Relaxed structures: ScAl3

In ScAl3, every Sc atom was replaced by Zr or Lu. Each began in the structure of ScAl3, and the atoms and the lattice relaxed within its symmetry.

ScAl3 (Pm-3m), relaxed in optB88-vdW (VASP):
{"group": "Pm-3m", "cell": {"a": 4.102}, "sites": [["Al", "3c", 0, 0.5, 0.5], ["Sc", "1a", 0, 0, 0]]}

ZrAl3 (Pm-3m), relaxed in optB88-vdW (VASP):
{"group": "Pm-3m", "cell": {"a": 4.105}, "sites": [["Al", "3c", 0, 0.5, 0.5], ["Zr", "1a", 0, 0, 0]]}

LuAl3 (Pm-3m), relaxed in optB88-vdW (VASP):
{"group": "Pm-3m", "cell": {"a": 4.188}, "sites": [["Al", "3c", 0, 0.5, 0.5], ["Lu", "1a", 0, 0, 0]]}

LuAl3 (Pm-3m), held on the lattice of ScAl3, relaxed in PBEsol (our DFT code):
{"group": "Pm-3m", "cell": {"a": 4.072}, "sites": [["Al", "3c", 0, 0.5, 0.5], ["Lu", "1a", 0, 0, 0]]}

LuAl3 (Pm-3m), held on the lattice of ScAl3, relaxed in optB88-vdW (VASP):
{"group": "Pm-3m", "cell": {"a": 4.102}, "sites": [["Al", "3c", 0, 0.5, 0.5], ["Lu", "1a", 0, 0, 0]]}
